Relaxed structures from a DFT study of K on C's site in C (Fd-3m)

They can include metastable forms, forms that only their symmetry keeps from distorting, and reference structures, such as a clean host or a free molecule. Many lattices were held, and may come from another functional.

A supercell with the defect (63 C and 1 K atoms, charge +1, net moment 2 μB), relaxed in r2SCAN:
64
Lattice="0 0 7.1222 0 -7.1222 0 7.1222 0 0" pbc="T T T"
K 0.059 -6.678 0.445
C 4.008 -6.678 0.445
C 2.245 -4.883 0.447
C 0.453 -3.116 0.445
C 3.995 -3.116 0.445
C 2.245 -1.35 0.443
C 5.757 -1.396 0.392
C 5.757 -4.837 0.498
C 3.119 -5.787 1.335
C 1.337 -3.994 1.342
C 4.863 -3.969 1.347
C 3.137 -2.238 1.329
C 6.684 -2.226 1.319
C 4.908 -0.429 1.318
C 1.544 -0.628 1.518
C 6.483 -5.484 1.639
C 2.245 -6.675 2.24
C 3.992 -4.887 2.236
C 2.233 -3.114 2.227
C 5.784 -3.093 2.233
C 0.46 -1.348 2.237
C 4.022 -1.329 2.218
C 5.757 -6.624 2.286
C 0.449 -4.824 2.298
C 1.337 -5.781 3.128
C 3.113 -4.003 3.119
C 1.336 -2.242 3.131
C 4.899 -2.218 3.108
C 3.137 -0.44 3.128
C 6.684 -0.43 3.116
C 4.863 -5.775 3.153
C 6.683 -3.961 3.161
C 0.453 -6.678 4.006
C 3.995 -6.678 4.006
C 2.233 -4.895 4.009
C 5.784 -4.89 4.029
C 0.449 -3.116 4.006
C 4.008 -3.116 4.006
C 2.233 -1.338 4.003
C 5.784 -1.343 3.983
C 3.137 -5.793 4.884
C 6.684 -5.803 4.896
C 1.336 -3.991 4.881
C 4.899 -4.015 4.904
C 6.683 -2.271 4.851
C 3.113 -2.23 4.893
C 1.337 -0.452 4.884
C 4.863 -0.457 4.859
C 5.757 -6.731 5.726
C 0.449 -1.409 5.714
C 2.245 -6.68 5.772
C 0.46 -4.885 5.775
C 4.022 -4.904 5.794
C 2.233 -3.119 5.785
C 5.784 -3.139 5.779
C 3.992 -1.346 5.776
C 6.483 -0.749 6.373
C 1.544 -5.605 6.494
C 4.908 -5.804 6.694
C 3.137 -3.995 6.683
C 6.684 -4.007 6.693
C 4.863 -2.264 6.665
C 1.337 -2.238 6.67
C 3.119 -0.446 6.677

A supercell with the defect (215 C and 1 K atoms, charge +1, net moment 2 μB), relaxed in r2SCAN:
216
Lattice="0 0 10.6834 0 -10.6834 0 10.6834 0 0" pbc="T T T"
K 0.056 -10.241 0.443
C 4.011 -10.238 0.445
C 7.563 -10.238 0.445
C 5.788 -8.456 0.447
C 2.25 -8.435 0.447
C 4.02 -6.664 0.447
C 2.231 -4.896 0.445
C 5.783 -4.897 0.445
C 9.346 -4.897 0.445
C 0.449 -3.128 0.435
C 4.02 -3.129 0.442
C 7.547 -3.137 0.438
C 2.25 -1.358 0.443
C 9.312 -1.405 0.386
C 5.788 -1.337 0.443
C 9.313 -8.389 0.504
C 0.449 -6.665 0.454
C 7.548 -6.656 0.451
C 3.124 -9.348 1.335
C 6.673 -9.343 1.34
C 4.899 -7.563 1.338
C 1.335 -7.545 1.348
C 3.122 -5.78 1.338
C 6.667 -5.775 1.338
C 10.236 -5.775 1.344
C 1.339 -4.01 1.335
C 4.903 -4.009 1.335
C 8.454 -4.007 1.333
C 3.145 -2.254 1.333
C 6.679 -2.225 1.33
C 10.245 -2.235 1.314
C 4.901 -0.445 1.336
C 8.463 -0.429 1.319
C 8.414 -7.517 1.357
C 1.549 -0.633 1.525
C 10.042 -9.037 1.646
C 2.25 -10.236 2.248
C 5.788 -10.236 2.227
C 4.009 -8.455 2.229
C 7.545 -8.441 2.242
C 2.232 -6.666 2.232
C 5.782 -6.67 2.231
C 0.447 -4.891 2.229
C 4.011 -4.894 2.228
C 7.563 -4.888 2.229
C 2.232 -3.126 2.228
C 5.791 -3.114 2.225
C 9.35 -3.113 2.219
C 0.46 -1.352 2.242
C 4.019 -1.338 2.228
C 7.578 -1.33 2.22
C 9.313 -10.179 2.294
C 0.445 -8.37 2.313
C 9.338 -6.642 2.25
C 1.335 -9.335 3.138
C 4.899 -9.345 3.12
C 3.119 -7.563 3.12
C 6.665 -7.556 3.127
C 1.338 -5.775 3.125
C 4.896 -5.783 3.119
C 8.45 -5.769 3.127
C 3.121 -4.008 3.119
C 6.677 -4 3.116
C 10.239 -4.003 3.117
C 1.339 -2.25 3.141
C 4.903 -2.226 3.116
C 8.463 -2.219 3.109
C 3.145 -0.443 3.145
C 6.679 -0.44 3.116
C 10.245 -0.424 3.126
C 8.414 -9.326 3.166
C 10.238 -7.497 3.186
C 0.449 -10.229 4.018
C 4.02 -10.236 4.019
C 7.548 -10.232 4.027
C 2.232 -8.451 4.017
C 5.782 -8.452 4.013
C 9.338 -8.433 4.041
C 4.008 -6.674 4.009
C 7.563 -6.669 4.014
C 0.447 -6.641 4.042
C 2.231 -4.893 4.009
C 5.787 -4.893 4.007
C 9.345 -4.887 4.012
C 0.446 -3.125 4.015
C 4.01 -3.115 4.005
C 7.568 -3.112 4.002
C 2.232 -1.338 4.016
C 5.79 -1.335 4.004
C 9.35 -1.329 4.003
C 3.122 -9.345 4.903
C 6.667 -9.345 4.908
C 10.236 -9.339 4.908
C 1.338 -7.558 4.908
C 4.896 -7.564 4.901
C 8.45 -7.556 4.915
C 3.118 -5.785 4.898
C 6.674 -5.783 4.9
C 10.239 -5.77 4.913
C 1.338 -4.01 4.9
C 4.897 -4.005 4.896
C 8.456 -4.003 4.893
C 3.121 -2.228 4.898
C 6.677 -2.225 4.891
C 10.239 -2.226 4.893
C 1.339 -0.444 4.9
C 4.903 -0.444 4.899
C 8.454 -0.443 4.897
C 2.231 -10.238 5.787
C 5.783 -10.238 5.786
C 9.346 -10.238 5.786
C 0.447 -8.454 5.792
C 4.011 -8.455 5.789
C 7.563 -8.454 5.795
C 2.231 -6.674 5.79
C 5.787 -6.676 5.79
C 9.345 -6.671 5.796
C 0.445 -4.897 5.787
C 4.009 -4.897 5.787
C 7.566 -4.897 5.787
C 2.231 -3.119 5.783
C 5.787 -3.117 5.783
C 9.345 -3.122 5.777
C 0.447 -1.339 5.781
C 4.01 -1.338 5.784
C 7.563 -1.339 5.778
C 8.454 -9.35 6.676
C 1.339 -9.348 6.673
C 4.903 -9.348 6.674
C 3.121 -7.564 6.675
C 6.677 -7.567 6.683
C 10.239 -7.566 6.681
C 1.338 -5.783 6.673
C 4.897 -5.787 6.678
C 8.456 -5.79 6.68
C 3.118 -4.008 6.675
C 6.674 -4.01 6.673
C 10.239 -4.022 6.661
C 1.338 -2.235 6.665
C 4.896 -2.229 6.673
C 8.45 -2.237 6.659
C 10.236 -0.453 6.665
C 3.122 -0.448 6.671
C 6.666 -0.448 6.665
C 7.547 -10.245 7.546
C 0.447 -3.152 7.531
C 9.338 -1.36 7.532
C 0.449 -10.248 7.555
C 4.02 -10.241 7.554
C 2.232 -8.455 7.557
C 5.791 -8.458 7.57
C 9.35 -8.464 7.57
C 0.447 -6.668 7.558
C 4.01 -6.678 7.568
C 7.568 -6.681 7.571
C 2.231 -4.9 7.564
C 5.787 -4.9 7.566
C 9.345 -4.906 7.561
C 4.008 -3.119 7.564
C 7.563 -3.124 7.559
C 2.232 -1.342 7.557
C 5.782 -1.341 7.56
C 10.245 -9.369 8.448
C 3.145 -9.35 8.429
C 1.339 -7.543 8.433
C 1.338 -4.018 8.448
C 8.45 -4.024 8.446
C 10.238 -2.296 8.387
C 6.665 -2.236 8.447
C 1.335 -0.458 8.436
C 8.413 -0.467 8.406
C 6.679 -9.353 8.458
C 4.903 -7.567 8.457
C 8.463 -7.574 8.464
C 3.121 -5.785 8.455
C 6.677 -5.792 8.458
C 10.239 -5.79 8.457
C 4.896 -4.01 8.454
C 3.118 -2.23 8.454
C 4.899 -0.448 8.453
C 9.312 -10.297 9.278
C 2.25 -10.24 9.325
C 5.788 -10.241 9.346
C 4.019 -8.455 9.345
C 0.46 -8.441 9.331
C 2.232 -6.667 9.345
C 5.79 -6.68 9.348
C 0.447 -4.902 9.344
C 4.01 -4.899 9.345
C 7.563 -4.905 9.344
C 9.338 -3.151 9.323
C 2.232 -3.126 9.341
C 5.782 -3.123 9.342
C 0.445 -1.423 9.26
C 7.544 -1.353 9.33
C 4.009 -1.338 9.345
C 7.578 -8.464 9.353
C 9.35 -6.68 9.354
C 10.038 -0.758 9.925
C 1.549 -9.158 10.05
C 4.901 -9.347 10.238
C 6.679 -7.567 10.243
C 3.145 -7.538 10.24
C 1.339 -5.783 10.239
C 4.903 -5.784 10.239
C 8.454 -5.786 10.241
C 3.122 -4.012 10.235
C 6.666 -4.018 10.235
C 10.236 -4.018 10.23
C 8.413 -2.277 10.216
C 1.335 -2.247 10.225
C 4.899 -2.23 10.235
C 6.673 -0.45 10.233
C 3.124 -0.445 10.238
C 8.463 -9.364 10.254
C 10.245 -7.557 10.259

A supercell with the defect (63 C and 1 K atoms, charge +1, net moment 2 μB), relaxed in HSE06 with r2SCAN's correction to the forces for the k-mesh:
64
Lattice="0 0 7.0868 0 -7.0868 0 7.0868 0 0" pbc="T T T"
K 0.437 -6.645 0.442
C 3.983 -6.645 0.442
C 2.246 -4.838 0.428
C 0.44 -3.101 0.442
C 3.981 -3.101 0.442
C 5.72 -1.366 0.427
C 5.72 -4.836 0.457
C 2.246 -1.364 0.456
C 3.096 -5.763 1.324
C 1.319 -3.984 1.323
C 4.836 -3.956 1.328
C 3.124 -2.242 1.329
C 6.644 -2.215 1.324
C 4.868 -0.435 1.323
C 6.373 -5.481 1.606
C 1.588 -0.707 1.594
C 2.246 -6.659 2.249
C 3.97 -4.87 2.217
C 0.43 -4.841 2.246
C 2.213 -3.113 2.217
C 5.749 -3.089 2.216
C 0.453 -1.364 2.249
C 3.995 -1.332 2.216
C 5.72 -6.629 2.25
C 1.319 -5.764 3.103
C 4.836 -5.759 3.131
C 3.092 -3.988 3.099
C 6.633 -3.957 3.129
C 1.321 -2.242 3.13
C 4.868 -2.211 3.099
C 3.124 -0.442 3.129
C 6.644 -0.436 3.102
C 0.44 -6.645 3.985
C 3.981 -6.645 3.985
C 2.213 -4.87 3.974
C 5.749 -4.871 3.998
C 0.439 -3.101 3.985
C 3.982 -3.101 3.985
C 2.213 -1.333 3.997
C 5.749 -1.332 3.973
C 3.124 -5.757 4.845
C 1.321 -3.957 4.844
C 6.633 -2.242 4.845
C 4.836 -0.441 4.843
C 6.644 -5.763 4.872
C 4.868 -3.988 4.876
C 3.092 -2.211 4.875
C 1.319 -0.436 4.872
C 5.72 -6.66 5.721
C 2.246 -6.631 5.722
C 0.453 -4.838 5.722
C 0.43 -1.362 5.725
C 3.995 -4.871 5.755
C 2.213 -3.09 5.754
C 5.749 -3.114 5.755
C 3.97 -1.333 5.754
C 1.588 -5.492 6.38
C 6.373 -0.718 6.369
C 3.124 -3.957 6.645
C 4.836 -2.243 6.646
C 4.868 -5.764 6.652
C 6.644 -3.984 6.65
C 1.319 -2.215 6.651
C 3.096 -0.436 6.651

A supercell with the defect (63 C and 1 K atoms, charge +1, net moment 2 μB), relaxed in PBEsol with r2SCAN's correction to the forces for the k-mesh:
64
Lattice="0 0 7.1099 0 -7.1099 0 7.1099 0 0" pbc="T T T"
K 0.43 -6.666 0.444
C 3.997 -6.666 0.444
C 2.253 -4.857 0.43
C 0.442 -3.111 0.444
C 3.993 -3.111 0.444
C 5.74 -1.368 0.428
C 5.74 -4.855 0.459
C 2.253 -1.365 0.457
C 3.108 -5.781 1.329
C 1.324 -3.998 1.327
C 4.852 -3.967 1.335
C 3.133 -2.249 1.336
C 6.667 -2.22 1.327
C 4.882 -0.437 1.327
C 6.386 -5.498 1.612
C 1.601 -0.704 1.595
C 0.432 -4.864 2.246
C 3.983 -4.884 2.226
C 2.22 -3.123 2.225
C 5.768 -3.097 2.223
C 0.46 -1.363 2.25
C 4.008 -1.337 2.224
C 2.253 -6.68 2.253
C 5.74 -6.651 2.255
C 1.324 -5.783 3.112
C 4.852 -5.775 3.143
C 3.101 -4 3.109
C 6.65 -3.972 3.138
C 1.327 -2.248 3.138
C 4.884 -2.218 3.109
C 3.133 -0.446 3.14
C 6.667 -0.437 3.111
C 0.442 -6.666 3.998
C 3.993 -6.666 3.998
C 2.22 -4.885 3.987
C 5.768 -4.887 4.013
C 0.442 -3.111 3.998
C 3.995 -3.111 3.998
C 2.22 -1.338 4.01
C 5.768 -1.336 3.984
C 3.133 -5.774 4.861
C 6.667 -5.783 4.89
C 1.327 -3.971 4.862
C 4.884 -4.001 4.892
C 3.101 -2.219 4.891
C 6.65 -2.248 4.862
C 1.324 -0.436 4.889
C 4.852 -0.445 4.857
C 2.253 -6.653 5.744
C 5.74 -6.682 5.742
C 0.46 -4.86 5.747
C 4.008 -4.886 5.773
C 2.22 -3.099 5.772
C 5.768 -3.126 5.774
C 0.432 -1.359 5.751
C 3.983 -1.339 5.771
C 1.601 -5.515 6.405
C 6.386 -0.722 6.388
C 4.882 -5.783 6.673
C 3.133 -3.97 6.664
C 6.667 -3.999 6.673
C 4.852 -2.252 6.665
C 1.324 -2.221 6.674
C 3.108 -0.439 6.671

A supercell with the defect (63 C and 1 K atoms, charge +1, net moment 2 μB), relaxed in PBEsol with r2SCAN's correction to the forces for the k-mesh:
64
Lattice="0 0 7.1099 0 -7.1099 0 7.1099 0 0" pbc="T T T"
K 0.451 -6.659 0.122
C 4.001 -3.11 0.449
C 4.003 -6.666 0.452
C 5.765 -4.872 0.459
C 2.291 -4.825 0.453
C 0.448 -3.111 0.451
C 5.719 -1.4 0.452
C 2.238 -1.345 0.461
C 3.124 -5.771 1.338
C 1.34 -3.989 1.335
C 4.869 -3.979 1.335
C 3.127 -2.235 1.337
C 6.662 -2.233 1.338
C 4.881 -0.447 1.335
C 6.47 -5.571 1.562
C 1.527 -0.64 1.553
C 2.239 -6.668 2.243
C 5.766 -6.669 2.243
C 0.455 -4.88 2.236
C 4.004 -4.886 2.229
C 2.226 -3.11 2.228
C 5.775 -3.114 2.227
C 0.447 -1.35 2.243
C 4.002 -1.336 2.227
C 1.335 -5.779 3.116
C 4.874 -5.781 3.137
C 3.114 -3.996 3.109
C 6.662 -3.987 3.134
C 1.33 -2.235 3.133
C 4.886 -2.224 3.109
C 3.126 -0.441 3.134
C 6.669 -0.444 3.117
C 0.448 -6.667 4.002
C 4.001 -6.666 3.99
C 2.233 -4.879 3.985
C 5.785 -4.898 4.017
C 0.448 -3.112 3.988
C 4.002 -3.111 4.001
C 2.219 -1.328 4.013
C 5.768 -1.342 3.985
C 3.147 -5.763 4.858
C 6.685 -5.793 4.905
C 1.344 -3.961 4.855
C 4.896 -4.006 4.891
C 6.648 -2.254 4.858
C 3.105 -2.213 4.89
C 4.852 -0.453 4.856
C 1.321 -0.427 4.902
C 5.728 -6.715 5.75
C 2.278 -6.622 5.75
C 0.494 -4.834 5.748
C 4.025 -4.883 5.773
C 2.231 -3.09 5.772
C 5.772 -3.134 5.774
C 0.412 -1.383 5.753
C 3.98 -1.339 5.773
C 1.652 -5.459 6.449
C 6.36 -0.765 6.448
C 4.892 -5.791 6.676
C 3.156 -3.955 6.664
C 6.681 -3.999 6.674
C 4.847 -2.263 6.665
C 1.323 -2.221 6.675
C 3.112 -0.429 6.675
